Relaxed structures: Cu3BiS3

In Cu3BiS3, one S atom in 12 (site 2 of 3) was replaced by Cl, Se or I. All runs used one cell of 28 atoms, in which the atoms and the lattice relaxed.

Cu3BiS3 (P212121), relaxed in PBE (GPAW):
{"group": "P2_12_12_1", "cell": {"a": 6.899, "b": 7.747, "c": 10.428}, "sites": [["Bi", "4a", 0.1394, 0.3096, 0.2612], ["Cu", "4a", 0.0301, 0.9456, 0.5478], ["Cu", "4a", 0.0869, 0.2874, 0.6005], ["Cu", "4a", 0.1547, 0.1539, 0.9057], ["S", "4a", 0.068, 0.6896, 0.4294], ["S", "4a", 0.0902, 0.6731, 0.0677], ["S", "4a", 0.0992, 0.9414, 0.7599]]}

Cl substituting for S (site 2 of 3) in Cu3BiS3 (P212121), 1 in 12, relaxed in PBE (GPAW):
28
Lattice="6.9225 0.0483 -0.0052 0.0554 7.7014 -0.0072 -0.008 -0.0088 10.4724" pbc="T T T"
Cu 3.357 0.43 0.563
S 6.508 1.52 0.781
S 0.535 5.287 0.801
Cu 2.798 5.533 0.798
Cu 4.583 2.745 0.914
S 4.077 4.423 2.371
Bi 1.009 2.502 2.724
Bi 5.859 6.396 2.676
S 2.892 0.575 2.756
Cu 2.088 6.512 3.743
Cu 4.145 1.658 4.35
S 6.394 1.401 4.534
Cu 3.435 4.199 4.49
S 0.477 5.248 4.55
Cl 4.094 6.143 5.82
Cu 0.375 7.293 5.757
S 2.853 2.631 6.003
Cu 0.653 2.205 6.333
Cu 6.136 5.133 6.502
Bi 4.497 1.369 7.61
S 6.26 3.348 7.832
S 0.759 7.253 7.971
Bi 2.287 5.056 8.426
Cu 6.362 6.015 9.296
Cu 1.098 1.191 9.53
S 4.156 6.473 9.641
S 3.083 2.32 9.653
Cu 6.808 3.514 10.02

Se substituting for S (site 2 of 3) in Cu3BiS3 (P212121), 1 in 12, relaxed in PBE (GPAW):
28
Lattice="6.9055 0.0027 -0.0055 0.003 7.7833 -0.0076 -0.0083 -0.0103 10.4623" pbc="T T T"
Cu 3.23 0.458 0.485
S 6.435 1.482 0.729
S 0.597 5.274 0.697
Cu 4.53 2.7 0.965
Cu 2.812 5.594 1.109
S 4.12 4.341 2.487
Bi 5.916 6.289 2.496
S 2.791 0.48 2.708
Bi 0.954 2.394 2.732
Cu 2.347 6.521 4.074
Cu 4.076 1.622 4.216
S 0.472 5.321 4.449
S 6.31 1.314 4.524
Cu 3.665 4.272 4.698
Cu 0.214 7.298 5.713
S 2.846 2.548 5.943
Se 3.971 6.401 5.942
Cu 5.922 5.002 6.211
Cu 0.62 2.205 6.278
Bi 4.401 1.503 7.765
S 6.26 3.394 7.756
S 0.649 7.327 7.946
Bi 2.453 5.391 7.989
Cu 6.263 6.179 9.424
Cu 1.052 1.205 9.455
S 2.953 2.441 9.731
S 4.034 6.431 9.787
Cu 6.71 3.473 9.98

I substituting for S (site 2 of 3) in Cu3BiS3 (P212121), 1 in 12, relaxed in PBE (GPAW):
28
Lattice="6.9867 0.0445 -0.0279 0.0517 7.8249 0.071 -0.0456 0.0977 10.5214" pbc="T T T"
Cu 3.286 0.533 0.558
S 6.576 1.566 0.753
Cu 4.663 2.782 0.886
S 0.501 5.49 0.852
Cu 2.766 5.765 0.915
S 4.096 4.484 2.298
S 2.854 0.63 2.749
Bi 5.799 6.503 2.707
Bi 0.939 2.492 2.8
Cu 2.273 6.617 3.896
Cu 4.196 1.596 4.35
Cu 3.423 4.097 4.379
S 0.519 5.403 4.466
S 6.443 1.392 4.624
I 4.126 6.272 5.924
Cu 0.336 7.307 5.875
S 2.855 2.612 5.967
Cu 0.644 2.289 6.414
Cu 6.598 4.887 6.389
Bi 4.463 1.513 7.726
S 6.379 3.398 7.991
S 0.671 7.51 8.106
Bi 2.168 5.332 8.596
Cu 1.038 1.453 9.468
Cu 6.283 6.498 9.557
S 3.055 2.54 9.705
S 4.062 6.815 9.757
Cu 6.887 3.763 10.193
